Crystal record: Zr3NbGa2C2 (P3m1)

The starting structure is a calculated one from the Open Quantum Materials Database.

How was it computed?
Our DFT code relaxed the cell in r2SCAN, with our DFT code's soft PAW datasets, plane waves to 500 eV, Gaussian smearing of 0.1 eV. A copy was also relaxed with PBEsol (our DFT code) and the machine-learned potential PET-OMAD-S.

Computing times, on virtual CPUs of a shared AMD EPYC server
Method | k-points | One run
r2SCAN (our DFT code) | 13×13×3 | 80 s on 1 CPU
r2SCAN (VASP) | 13×13×3 | not given
PBEsol (our DFT code) | 13×13×3 | 54 s on 1 CPU
HLE17 (VASP) | 13×13×3 | not given
r2SCAN+D3(BJ)+SOC (our DFT code) | 13×13×3 | 2 min on 2 CPUs
HSE06 (our DFT code) | 12×12×3 | 91 s on 8 CPUs
PET-OMAD-S | n/a | under 1 s on 1 CPU
PBEsol+DMFT (w2dynamics) | 12×12×2 | not given
One run is the wall time to compute the 8-atom cell from scratch, at fixed geometry with those k-points, plus any analysis of its bands, orbitals and charges, which differs between methods. DMFT's k-points and times are for primitive cells, which can have fewer atoms, and one run covers its bands and all the iterations of its loop.

The formation energy's elemental references include diamond-cubic C. The density of states is a broadened average over interpolated bands, and can be 20% or more from the value at the Fermi level itself.

Where are the atoms?
The crystal is trigonal (P3m1). Its primitive cell in extended XYZ format, in Å:
8
Lattice="1.64 -2.8406 0 -3.2801 0 0 0 0 -13.9836" pbc="T T T"
C 0 -1.894 -8.156
C 0 -1.894 -1.305
Ga 0 0 -4.611
Ga -1.64 -0.947 -11.711
Zr 0 0 -0.007
Zr 0 0 -9.426
Zr -1.64 -0.947 -6.87
Nb -1.64 -0.947 -2.468

What does the calculation predict?
Property | Method and value
Formation energy (eV/atom) | r2SCAN gives −0.803, PBEsol gives −0.755, PET-OMAD-S gives −0.760
Volume per atom (Å³) | r2SCAN gives 16.29, PBEsol gives 15.91, PET-OMAD-S gives 15.88
Bulk modulus (GPa) | PBEsol gives 148, PET-OMAD-S gives 132
Density of states at E_F (states/eV per atom) | r2SCAN gives 0.34, PBEsol gives 0.36
Shear modulus (GPa) | PBEsol gives 96, PET-OMAD-S gives 84
Debye temperature from elasticity (K) | PBEsol gives 488, PET-OMAD-S gives 457
Highest phonon at Γ (cm⁻¹) | PBEsol gives 601, PET-OMAD-S gives 605

It has no band gap in r2SCAN, and the states at the Fermi level are mainly Zr d and Nb d. It has none in HSE06 either. Dynamical mean-field theory (PBEsol+DMFT in w2dynamics; U = 3 eV and J = 0.48 eV on Nb d) describes the paramagnet at 600 K. Such results depend on U and J. The paramagnet is a Fermi liquid. It has a mass enhancement of 1.0 and no large unscreened d moment.

What is known of its stability?
At 0 K, PBEsol finds no imaginary vibration at the zone centre.